Relaxed structures: TaTe4

In TaTe4, a fraction x of the Ta atoms was replaced by Nb. Every composition used one cell of 10 atoms with 2 of these sites, and the atoms and the lattice relaxed.

TaTe4 (P4/mcc), relaxed in optB86b-vdW (VASP):
{"group": "P4/mcc", "cell": {"a": 6.57, "c": 6.824}, "sites": [["Ta", "2a", 0, 0, 0.25], ["Te", "8m", 0.145, 0.3244, 0.5]]}

TaTe4 (P4/mcc), relaxed in SCAN (VASP):
{"group": "P4/mcc", "cell": {"a": 6.562, "c": 6.883}, "sites": [["Ta", "2a", 0, 0, 0.25], ["Te", "8m", 0.1399, 0.3204, 0.5]]}

TaNbTe8 (P422), relaxed in r2SCAN (VASP):
{"group": "P422", "cell": {"a": 6.612, "c": 6.928}, "sites": [["Nb", "1a", 0, 0, 0], ["Ta", "1b", 0, 0, 0.5], ["Te", "8p", 0.1391, 0.3221, 0.7495]]}

TaNbTe8 (P422), relaxed in optB86b-vdW (VASP):
{"group": "P422", "cell": {"a": 6.559, "c": 6.826}, "sites": [["Nb", "1a", 0, 0, 0], ["Ta", "1b", 0, 0, 0.5], ["Te", "8p", 0.1455, 0.325, 0.75]]}

TaNbTe8 (P422), relaxed in SCAN (VASP):
{"group": "P422", "cell": {"a": 6.562, "c": 6.899}, "sites": [["Nb", "1a", 0, 0, 0], ["Ta", "1b", 0, 0, 0.5], ["Te", "8p", 0.14, 0.3212, 0.7491]]}

NbTe4 (P4/mcc), relaxed in optB86b-vdW (VASP):
{"group": "P4/mcc", "cell": {"a": 6.55, "c": 6.832}, "sites": [["Nb", "2a", 0, 0, 0.25], ["Te", "8m", 0.1457, 0.3259, 0.5]]}

NbTe4 (P4/mcc), relaxed in SCAN (VASP):
{"group": "P4/mcc", "cell": {"a": 6.558, "c": 6.918}, "sites": [["Nb", "2a", 0, 0, 0.25], ["Te", "8m", 0.1402, 0.3221, 0.5]]}
